Crystal record: KRbI2BrCl (P1)

KRbI2BrCl was modelled from RbICl (P-1) by making a 1 + 1 superlattice of Cl and Br (100) planes (on the ordered crystal's own axes), then replacing 50% of the Rb by K in an ordered pattern.

Method
Structure relaxed by PBEsol in our DFT code. Relaxed separately: the hybrid HSE06 (our DFT code) and the machine-learned potential PET-MAD-S 1.6.

Computing times, on virtual CPUs of a shared AMD EPYC server
Method | k-points | One run
PBEsol (our DFT code) | 4×4×2 | 96 s on 1 CPU
r2SCAN (our DFT code) | 4×4×2 | 72 s on 1 CPU
MGGAC (VASP) | 4×4×2 | not given
HISS (our DFT code) | 3×3×2 | 2.2 min on 2 CPUs
HSE06 (our DFT code) | 3×3×2 | 2.1 min on 2 CPUs
PET-MAD-S 1.6 | n/a | under 1 s on 1 CPU
One run is the wall time to compute the 12-atom cell from scratch, at fixed geometry with those k-points, plus any analysis of its bands, orbitals and charges, which differs between methods. Semilocal runs correct the energies, forces and stresses of HISS (our DFT code) and HSE06 (our DFT code) for a coarse k-mesh, and a single run's time leaves them out.

Spin-orbit coupling is left out of the properties listed below, though the crystal holds I. The formation energy's elemental references include the Br2 molecule and the I2 molecule. The HSE06 k-mesh is coarse, which can put its gap about 0.05 eV off.

Structure
The crystal is triclinic (P1). Its primitive cell in POSCAR format:
KRbI2BrCl
1.0
4.6072 4.6379 -0.0846
-4.598 4.6288 0.0615
0.042 -2.3444 11.3328
Br Cl K Rb I
2 2 2 2 4
Direct
0.7896 0.0219 0.126
0.2909 0.5251 0.1224
0.7087 0.472 0.8754
0.2135 0.9759 0.8729
0.2095 0.4581 0.8377
0.796 0.5304 0.151
0.7077 0.9541 0.8269
0.2989 0.0396 0.1716
0.7754 0.1873 0.3884
0.2562 0.6711 0.3884
0.7351 0.3397 0.6195
0.2186 0.8247 0.6198

Stability
At 0 K, PBEsol finds a vibration that is very soft or unstable.

Properties
Band gap (eV): PBEsol gives 1.93, HSE06 gives 2.98
Formation energy (eV/atom): PBEsol gives −1.372, HSE06 gives −1.370, PET-MAD-S 1.6 gives −1.519
Volume per atom (Å³): PBEsol gives 40.26, HSE06 gives 43.33, PET-MAD-S 1.6 gives 41.45
Bulk modulus (GPa): PBEsol gives 11, PET-MAD-S 1.6 gives 11

In PBEsol the gap is indirect; the valence edge is mainly I p; the conduction edge is mainly I p.